Relaxed structures: Hf2SnS2Se4

A uniaxial stress strained Hf2SnS2Se4 along [11-20]. Positive strain is tensile. Indices refer to the conventional cell of the ordered crystal (P3m1). The atoms and the rest of the lattice relaxed, so that the only stress is the imposed one.

Hf2SnS2Se4 (P3m1), -2% uniaxial strain along [11-20], relaxed in r2SCAN+D3(BJ):
{"group": "Cm", "cell": {"a": 6.485, "b": 3.655, "c": 18.424, "beta": 90.32}, "sites": [["Hf", "2a", 0.0007, 0, 0.3369], ["Hf", "2a", 0.4997, 0.5, 0.6634], ["S", "2a", 0.3331, 0, 0.4119], ["S", "2a", 0.3341, 0, 0.0853], ["Se", "2a", 0.1661, 0.5, 0.919], ["Se", "2a", 0.1669, 0.5, 0.5778], ["Se", "2a", 0.1672, 0.5, 0.2501], ["Se", "2a", 0.3325, 0, 0.7492], ["Sn", "2a", 0.4997, 0.5, 0.0063]]}

Hf2SnS2Se4 (P3m1), -2% uniaxial strain along [11-20], relaxed in rVV10:
{"group": "Cm", "cell": {"a": 6.585, "b": 3.71, "c": 18.328, "beta": 90.32}, "sites": [["Hf", "2a", 0.001, 0, 0.3369], ["Hf", "2a", 0.4995, 0.5, 0.6633], ["S", "2a", 0.3333, 0, 0.4127], ["S", "2a", 0.334, 0, 0.0885], ["Se", "2a", 0.1661, 0.5, 0.9166], ["Se", "2a", 0.1668, 0.5, 0.576], ["Se", "2a", 0.1672, 0.5, 0.2481], ["Se", "2a", 0.3325, 0, 0.751], ["Sn", "2a", 0.4995, 0.5, 0.0069]]}

Hf2SnS2Se4 (P3m1), -2% uniaxial strain along [11-20], relaxed in HSE06+D3(BJ):
{"group": "Cm", "cell": {"a": 6.411, "b": 3.613, "c": 17.736, "beta": 90.35}, "sites": [["Hf", "2a", 0.001, 0, 0.3367], ["Hf", "2a", 0.4993, 0.5, 0.6639], ["S", "2a", 0.3335, 0, 0.4154], ["S", "2a", 0.334, 0, 0.0877], ["Se", "2a", 0.1662, 0.5, 0.9161], ["Se", "2a", 0.1665, 0.5, 0.5744], ["Se", "2a", 0.1675, 0.5, 0.246], ["Se", "2a", 0.3323, 0, 0.7537], ["Sn", "2a", 0.4997, 0.5, 0.0062]]}

Hf2SnS2Se4 (P3m1), -1% uniaxial strain along [11-20], relaxed in r2SCAN+D3(BJ):
{"group": "Cm", "cell": {"a": 6.472, "b": 3.692, "c": 18.387, "beta": 90.16}, "sites": [["Hf", "2a", 0.0004, 0, 0.3369], ["Hf", "2a", 0.4998, 0.5, 0.6634], ["S", "2a", 0.3332, 0, 0.4116], ["S", "2a", 0.3337, 0, 0.0852], ["Se", "2a", 0.1663, 0.5, 0.9192], ["Se", "2a", 0.1668, 0.5, 0.578], ["Se", "2a", 0.1669, 0.5, 0.2502], ["Se", "2a", 0.3329, 0, 0.7491], ["Sn", "2a", 0.4998, 0.5, 0.0063]]}

Hf2SnS2Se4 (P3m1), -1% uniaxial strain along [11-20], relaxed in rVV10:
{"group": "Cm", "cell": {"a": 6.571, "b": 3.748, "c": 18.283, "beta": 90.16}, "sites": [["Hf", "2a", 0.0005, 0, 0.3369], ["Hf", "2a", 0.4998, 0.5, 0.6633], ["S", "2a", 0.3333, 0, 0.4124], ["S", "2a", 0.3337, 0, 0.0885], ["Se", "2a", 0.1663, 0.5, 0.9167], ["Se", "2a", 0.1668, 0.5, 0.5761], ["Se", "2a", 0.1669, 0.5, 0.2482], ["Se", "2a", 0.333, 0, 0.7509], ["Sn", "2a", 0.4997, 0.5, 0.007]]}

Hf2SnS2Se4 (P3m1), -1% uniaxial strain along [11-20], relaxed in HSE06+D3(BJ):
{"group": "Cm", "cell": {"a": 6.399, "b": 3.65, "c": 17.702, "beta": 90.18}, "sites": [["Hf", "2a", 0.0006, 0, 0.3366], ["Hf", "2a", 0.4996, 0.5, 0.6639], ["S", "2a", 0.3335, 0, 0.4151], ["S", "2a", 0.3337, 0, 0.0876], ["Se", "2a", 0.1664, 0.5, 0.9162], ["Se", "2a", 0.1665, 0.5, 0.5746], ["Se", "2a", 0.1671, 0.5, 0.2461], ["Se", "2a", 0.3327, 0, 0.7536], ["Sn", "2a", 0.4999, 0.5, 0.0062]]}

Hf2SnS2Se4 (P3m1), +1% uniaxial strain along [11-20], relaxed in r2SCAN+D3(BJ):
{"group": "Cm", "cell": {"a": 6.445, "b": 3.766, "c": 18.309, "beta": 90.16}, "sites": [["Hf", "2a", 0.0007, 0, 0.3367], ["Hf", "2a", 0.4996, 0.5, 0.6636], ["S", "2a", 0.167, 0.5, 0.0851], ["S", "2a", 0.167, 0.5, 0.4111], ["Se", "2a", 0.166, 0.5, 0.7489], ["Se", "2a", 0.3327, 0, 0.9194], ["Se", "2a", 0.3332, 0, 0.5785], ["Se", "2a", 0.3341, 0, 0.2504], ["Sn", "2a", 0.4996, 0.5, 0.0064]]}

Hf2SnS2Se4 (P3m1), +1% uniaxial strain along [11-20], relaxed in rVV10:
{"group": "Cm", "cell": {"a": 6.543, "b": 3.824, "c": 18.191, "beta": 90.15}, "sites": [["Hf", "2a", 0.001, 0, 0.3368], ["Hf", "2a", 0.4995, 0.5, 0.6634], ["S", "2a", 0.167, 0.5, 0.0885], ["S", "2a", 0.167, 0.5, 0.4118], ["Se", "2a", 0.1659, 0.5, 0.7507], ["Se", "2a", 0.3328, 0, 0.9169], ["Se", "2a", 0.3331, 0, 0.5765], ["Se", "2a", 0.334, 0, 0.2483], ["Sn", "2a", 0.4996, 0.5, 0.0071]]}

Hf2SnS2Se4 (P3m1), +1% uniaxial strain along [11-20], relaxed in HSE06+D3(BJ):
{"group": "Cm", "cell": {"a": 6.373, "b": 3.724, "c": 17.629, "beta": 90.17}, "sites": [["Hf", "2a", 0.0005, 0, 0.3365], ["Hf", "2a", 0.4996, 0.5, 0.664], ["S", "2a", 0.1667, 0.5, 0.4145], ["S", "2a", 0.1672, 0.5, 0.0874], ["Se", "2a", 0.166, 0.5, 0.7534], ["Se", "2a", 0.3331, 0, 0.9165], ["Se", "2a", 0.3332, 0, 0.575], ["Se", "2a", 0.3338, 0, 0.2463], ["Sn", "2a", 0.5, 0.5, 0.0063]]}

Hf2SnS2Se4 (P3m1), +2% uniaxial strain along [11-20], relaxed in r2SCAN+D3(BJ):
{"group": "Cm", "cell": {"a": 6.432, "b": 3.804, "c": 18.268, "beta": 90.31}, "sites": [["Hf", "2a", 0.0014, 0, 0.3367], ["Hf", "2a", 0.4991, 0.5, 0.6636], ["S", "2a", 0.1672, 0.5, 0.4108], ["S", "2a", 0.1676, 0.5, 0.0851], ["Se", "2a", 0.1653, 0.5, 0.7488], ["Se", "2a", 0.3323, 0, 0.9195], ["Se", "2a", 0.333, 0, 0.5787], ["Se", "2a", 0.3346, 0, 0.2505], ["Sn", "2a", 0.4995, 0.5, 0.0064]]}

Hf2SnS2Se4 (P3m1), +2% uniaxial strain along [11-20], relaxed in rVV10:
{"group": "Cm", "cell": {"a": 6.529, "b": 3.862, "c": 18.144, "beta": 90.3}, "sites": [["Hf", "2a", 0.0018, 0, 0.3367], ["Hf", "2a", 0.4988, 0.5, 0.6635], ["S", "2a", 0.1673, 0.5, 0.4116], ["S", "2a", 0.1675, 0.5, 0.0885], ["Se", "2a", 0.1651, 0.5, 0.7506], ["Se", "2a", 0.3325, 0, 0.917], ["Se", "2a", 0.3329, 0, 0.5767], ["Se", "2a", 0.3347, 0, 0.2483], ["Sn", "2a", 0.4994, 0.5, 0.0071]]}

Hf2SnS2Se4 (P3m1), +2% uniaxial strain along [11-20], relaxed in HSE06+D3(BJ):
{"group": "Cm", "cell": {"a": 6.359, "b": 3.761, "c": 17.59, "beta": 90.35}, "sites": [["Hf", "2a", 0.0012, 0, 0.3365], ["Hf", "2a", 0.499, 0.5, 0.6641], ["S", "2a", 0.167, 0.5, 0.4142], ["S", "2a", 0.1677, 0.5, 0.0873], ["Se", "2a", 0.1653, 0.5, 0.7533], ["Se", "2a", 0.3326, 0, 0.9167], ["Se", "2a", 0.3329, 0, 0.5752], ["Se", "2a", 0.3344, 0, 0.2464], ["Sn", "2a", 0.4998, 0.5, 0.0064]]}

Hf2SnS2Se4 (P3m1), +2% uniaxial strain along [11-20], other dimensions held, relaxed in r2SCAN+D3(BJ):
{"group": "Cm", "cell": {"a": 6.459, "b": 3.804, "c": 18.349, "beta": 90.0}, "sites": [["Hf", "2a", 0.001, 0, 0.6633], ["Hf", "2a", 0.4985, 0.5, 0.3364], ["S", "2a", 0.1661, 0.5, 0.5897], ["S", "2a", 0.1675, 0.5, 0.9154], ["Se", "2a", 0.1637, 0.5, 0.2518], ["Se", "2a", 0.3333, 0, 0.4209], ["Se", "2a", 0.3342, 0, 0.08], ["Se", "2a", 0.3353, 0, 0.749], ["Sn", "2a", 0.0005, 0, 0.9936]]}

Hf2SnS2Se4 (P3m1), +2% uniaxial strain along [11-20], other dimensions held, relaxed in rVV10:
{"group": "Cm", "cell": {"a": 6.557, "b": 3.862, "c": 18.238, "beta": 90.0}, "sites": [["Hf", "2a", 0.0014, 0, 0.6633], ["Hf", "2a", 0.4993, 0.5, 0.3365], ["S", "2a", 0.1663, 0.5, 0.589], ["S", "2a", 0.1665, 0.5, 0.912], ["Se", "2a", 0.1646, 0.5, 0.2499], ["Se", "2a", 0.3332, 0, 0.0825], ["Se", "2a", 0.3342, 0, 0.4227], ["Se", "2a", 0.3353, 0, 0.7512], ["Sn", "2a", 0.4992, 0.5, 0.9929]]}

Hf2SnS2Se4 (P3m1), +2% uniaxial strain along [11-20], other dimensions held, relaxed in HSE06+D3(BJ):
{"group": "Cm", "cell": {"a": 6.386, "b": 3.761, "c": 17.666, "beta": 90.0}, "sites": [["Hf", "2a", 0.001, 0, 0.6635], ["Hf", "2a", 0.4995, 0.5, 0.3359], ["S", "2a", 0.166, 0.5, 0.5862], ["S", "2a", 0.1664, 0.5, 0.9132], ["Se", "2a", 0.1647, 0.5, 0.2473], ["Se", "2a", 0.3333, 0, 0.0829], ["Se", "2a", 0.3344, 0, 0.4243], ["Se", "2a", 0.3353, 0, 0.7531], ["Sn", "2a", 0.4995, 0.5, 0.9937]]}
